Relaxed structures: Zn5S4Te

One point defect at a time was put into Zn5S4Te: Zn vacancy (next to 3 S and 1 Te); H interstitial. The perfect cell has 30 atoms. Its lattice was held, and the atoms relaxed.

A neutral Zn vacancy (next to 3 S and 1 Te) in Zn5S4Te (I-4), 30-atom cell, relaxed in r2SCAN:
29
Lattice="0 8.7427 0 8.7427 0 0 4.3714 -4.3714 -8.2995" pbc="T T T"
Zn 4.373 -4.274 -8.233
Zn 11.214 -1.019 -8.17
Zn 6.291 0.972 -8.125
S 10.451 0.858 -6.955
S 12.224 -2.61 -6.858
S 7.012 -0.806 -6.888
S 5.246 2.712 -6.902
Te 8.712 4.381 -6.894
Zn 3.458 1.799 -5.704
Zn 8.717 0.004 -5.577
Zn 10.644 5.313 -5.401
Zn 6.814 3.514 -5.32
Te 4.473 -0.216 -4.327
S 2.698 3.44 -4.163
S 9.593 -1.707 -4.143
S 7.87 1.723 -4.148
S 6.02 5.311 -4.089
Zn 9.692 2.501 -2.902
Zn 7.759 6.239 -2.903
Zn 4.404 4.357 -2.759
Zn 2.542 -0.952 -2.692
Zn 6.229 0.885 -2.682
S 1.731 0.858 -1.407
S 5.199 2.598 -1.408
Te 8.752 4.374 -1.357
S 3.514 6.083 -1.391
S 7.065 7.9 -1.357
Zn 3.366 1.941 -0.068
Zn 5.321 6.89 -0.141

A neutral Zn vacancy (next to 3 S and 1 Te) in Zn5S4Te (I-4), 30-atom cell, relaxed in PBEsol:
29
Lattice="0 8.6829 0 8.6829 0 0 4.3415 -4.3415 -8.2467" pbc="T T T"
Zn 4.346 -4.239 -8.178
Zn 11.136 -1.019 -8.114
Zn 6.248 0.965 -8.069
S 10.376 0.847 -6.908
S 5.211 2.694 -6.855
S 12.169 -2.574 -6.792
S 6.936 -0.811 -6.823
Te 8.654 4.356 -6.848
Zn 3.44 1.769 -5.659
Zn 8.651 0.005 -5.541
Zn 10.578 5.276 -5.365
Zn 6.762 3.501 -5.282
Te 4.469 -0.27 -4.34
S 9.529 -1.693 -4.116
S 7.807 1.718 -4.122
S 2.685 3.41 -4.137
S 5.96 5.314 -4.083
Zn 9.625 2.484 -2.884
Zn 7.702 6.2 -2.884
Zn 2.541 -0.94 -2.685
Zn 6.17 0.871 -2.675
Zn 4.378 4.329 -2.744
S 1.723 0.851 -1.4
S 5.163 2.579 -1.4
S 3.489 6.04 -1.38
Te 8.688 4.347 -1.348
S 7.018 7.851 -1.343
Zn 3.34 1.934 -0.068
Zn 5.286 6.842 -0.138

A neutral H interstitial in Zn5S4Te (I-4), 30-atom cell, spin-polarized, relaxed in r2SCAN:
31
Lattice="0 8.7427 0 8.7427 0 0 4.3714 -4.3714 -8.2995" pbc="T T T"
Zn 13.06 -4.338 -8.237
Zn 11.245 -0.894 -8.159
Zn 6.195 0.973 -8.143
S 12.222 -2.609 -6.881
S 7.016 -0.808 -6.873
S 10.423 0.906 -6.91
S 5.191 2.694 -6.887
Te 8.722 4.416 -6.86
Zn 5.294 -1.818 -5.642
Zn 3.37 1.935 -5.629
Zn 8.72 0.073 -5.489
Zn 6.812 3.475 -5.374
Zn 10.583 5.425 -5.359
S 9.569 -1.631 -4.094
Te 4.321 0.045 -4.101
S 7.777 1.748 -4.121
S 2.696 3.64 -4.144
S 6.045 5.295 -4.125
H 10.514 1.161 -3.965
Zn 9.745 2.412 -2.979
Zn 7.778 6.262 -2.866
Zn 4.369 4.44 -2.716
Zn 2.458 -0.913 -2.552
Zn 6.193 0.992 -2.568
Te 8.762 4.337 -1.423
S 7.018 7.912 -1.357
S 1.676 0.884 -1.274
S 5.198 2.723 -1.332
S 3.484 6.114 -1.324
Zn 3.401 1.925 -0.07
Zn 5.296 6.924 -0.101

A neutral H interstitial in Zn5S4Te (I-4), 30-atom cell, spin-polarized, relaxed in PBEsol:
31
Lattice="0 8.6829 0 8.6829 0 0 4.3415 -4.3415 -8.2467" pbc="T T T"
Zn 12.966 4.374 -8.181
Zn 11.173 -0.884 -8.113
Zn 6.146 0.962 -8.09
S 10.352 0.902 -6.87
S 12.135 -2.587 -6.837
S 6.971 -0.798 -6.821
S 5.152 2.672 -6.844
Te 8.662 4.387 -6.813
Zn 5.255 -1.801 -5.607
Zn 3.335 1.929 -5.592
Zn 8.669 0.082 -5.448
Zn 6.757 3.451 -5.339
Zn 10.51 5.4 -5.321
S 9.502 -1.613 -4.063
Te 4.279 0.049 -4.072
S 7.714 1.737 -4.095
S 2.679 3.626 -4.119
S 6 5.265 -4.098
H 10.486 1.133 -3.949
Zn 9.695 2.36 -2.99
Zn 7.726 6.214 -2.847
Zn 4.339 4.413 -2.696
Zn 2.434 -0.907 -2.523
Zn 6.147 0.986 -2.548
Te 8.714 4.287 -1.432
S 1.662 0.88 -1.256
S 5.161 2.707 -1.322
S 3.456 6.071 -1.311
S 6.97 7.854 -1.35
Zn 3.375 1.917 -0.064
Zn 5.259 6.879 -0.102
